Relaxed structures: NaAlSi2O6

Biaxial strain was applied to NaAlSi2O6 in the (001) plane. Positive strain is tensile. The atoms and the rest of the lattice relaxed, so that the only stress is the imposed one.

NaAlSi2O6 (C2/c), relaxed in r2SCAN (VASP):
{"group": "C2/c", "cell": {"a": 9.428, "b": 8.557, "c": 5.23, "beta": 107.7}, "sites": [["Al", "4e", 0, 0.093, 0.25], ["Na", "4e", 0, 0.2998, 0.75], ["O", "8f", 0.1091, 0.0763, 0.6286], ["O", "8f", 0.1383, 0.2359, 0.2055], ["O", "8f", 0.1461, 0.493, 0.4921], ["Si", "8f", 0.2091, 0.4063, 0.2708]]}

NaAlSi2O6 (C2/c), -1.5% biaxial strain in the (001) plane, relaxed in r2SCAN (VASP):
{"group": "C2/c", "cell": {"a": 9.286, "b": 8.428, "c": 5.245, "beta": 106.84}, "sites": [["Al", "4e", 0, 0.0911, 0.25], ["Na", "4e", 0, 0.302, 0.75], ["O", "8f", 0.1086, 0.0777, 0.6289], ["O", "8f", 0.1388, 0.2339, 0.2007], ["O", "8f", 0.1449, 0.4893, 0.4966], ["Si", "8f", 0.2086, 0.4062, 0.2702]]}

NaAlSi2O6 (C2/c), -1.5% biaxial strain in the (001) plane, relaxed in PBE (VASP):
{"group": "C2/c", "cell": {"a": 9.42, "b": 8.534, "c": 5.309, "beta": 106.96}, "sites": [["Al", "4e", 0, 0.0927, 0.25], ["Na", "4e", 0, 0.3017, 0.75], ["O", "8f", 0.1081, 0.077, 0.6279], ["O", "8f", 0.1391, 0.2353, 0.205], ["O", "8f", 0.1463, 0.4913, 0.4975], ["Si", "8f", 0.2097, 0.4067, 0.2732]]}

NaAlSi2O6 (C2/c), -0.75% biaxial strain in the (001) plane, relaxed in r2SCAN (VASP):
{"group": "C2/c", "cell": {"a": 9.357, "b": 8.492, "c": 5.238, "beta": 107.27}, "sites": [["Al", "4e", 0, 0.092, 0.25], ["Na", "4e", 0, 0.3011, 0.75], ["O", "8f", 0.1088, 0.077, 0.6289], ["O", "8f", 0.1386, 0.2348, 0.2034], ["O", "8f", 0.1455, 0.4912, 0.4943], ["Si", "8f", 0.2089, 0.4062, 0.2705]]}

NaAlSi2O6 (C2/c), -0.75% biaxial strain in the (001) plane, relaxed in PBE (VASP):
{"group": "C2/c", "cell": {"a": 9.491, "b": 8.599, "c": 5.3, "beta": 107.4}, "sites": [["Al", "4e", 0, 0.0938, 0.25], ["Na", "4e", 0, 0.3006, 0.75], ["O", "8f", 0.1084, 0.0763, 0.6276], ["O", "8f", 0.1388, 0.2363, 0.2072], ["O", "8f", 0.1468, 0.493, 0.4953], ["Si", "8f", 0.2099, 0.4067, 0.2736]]}

NaAlSi2O6 (C2/c), +0.75% biaxial strain in the (001) plane, relaxed in r2SCAN (VASP):
{"group": "C2/c", "cell": {"a": 9.498, "b": 8.62, "c": 5.224, "beta": 108.12}, "sites": [["Al", "4e", 0, 0.0942, 0.25], ["Na", "4e", 0, 0.2982, 0.75], ["O", "8f", 0.1095, 0.0757, 0.6282], ["O", "8f", 0.1381, 0.237, 0.2077], ["O", "8f", 0.1467, 0.495, 0.4895], ["Si", "8f", 0.2093, 0.4064, 0.271]]}

NaAlSi2O6 (C2/c), +0.75% biaxial strain in the (001) plane, relaxed in PBE (VASP):
{"group": "C2/c", "cell": {"a": 9.635, "b": 8.729, "c": 5.285, "beta": 108.26}, "sites": [["Al", "4e", 0, 0.0965, 0.25], ["Na", "4e", 0, 0.2987, 0.75], ["O", "8f", 0.109, 0.0755, 0.626], ["O", "8f", 0.1381, 0.2387, 0.2105], ["O", "8f", 0.1482, 0.4961, 0.4917], ["Si", "8f", 0.2104, 0.4068, 0.2744]]}

NaAlSi2O6 (C2/c), +1.5% biaxial strain in the (001) plane, relaxed in r2SCAN (VASP):
{"group": "C2/c", "cell": {"a": 9.569, "b": 8.684, "c": 5.217, "beta": 108.55}, "sites": [["Al", "4e", 0, 0.0957, 0.25], ["Na", "4e", 0, 0.297, 0.75], ["O", "8f", 0.1098, 0.0754, 0.6274], ["O", "8f", 0.1377, 0.2383, 0.2093], ["O", "8f", 0.1474, 0.4967, 0.4874], ["Si", "8f", 0.2095, 0.4065, 0.2712]]}

NaAlSi2O6 (C2/c), +1.5% biaxial strain in the (001) plane, relaxed in PBE (VASP):
{"group": "C2/c", "cell": {"a": 9.707, "b": 8.794, "c": 5.279, "beta": 108.71}, "sites": [["Al", "4e", 0, 0.0983, 0.25], ["Na", "4e", 0, 0.2976, 0.75], ["O", "8f", 0.1094, 0.0753, 0.6249], ["O", "8f", 0.1376, 0.24, 0.2117], ["O", "8f", 0.1489, 0.4976, 0.4896], ["Si", "8f", 0.2106, 0.4069, 0.2747]]}

NaAlSi2O6 (C2/c), +1.5% biaxial strain in the (001) plane, other dimensions held, relaxed in r2SCAN (VASP):
{"group": "C2/c", "cell": {"a": 9.569, "b": 8.684, "c": 5.237, "beta": 107.94}, "sites": [["Al", "4e", 0, 0.0956, 0.25], ["Na", "4e", 0, 0.2982, 0.75], ["O", "8f", 0.1096, 0.0752, 0.6272], ["O", "8f", 0.1379, 0.2386, 0.2096], ["O", "8f", 0.1482, 0.496, 0.4904], ["Si", "8f", 0.21, 0.4066, 0.2721]]}

NaAlSi2O6 (C2/c), +1.5% biaxial strain in the (001) plane, other dimensions held, relaxed in PBE (VASP):
{"group": "C2/c", "cell": {"a": 9.706, "b": 8.794, "c": 5.3, "beta": 108.08}, "sites": [["Al", "4e", 0, 0.0982, 0.25], ["Na", "4e", 0, 0.2992, 0.75], ["O", "8f", 0.1091, 0.0751, 0.6244], ["O", "8f", 0.1378, 0.2405, 0.2124], ["O", "8f", 0.15, 0.4969, 0.4934], ["Si", "8f", 0.2113, 0.4071, 0.2762]]}
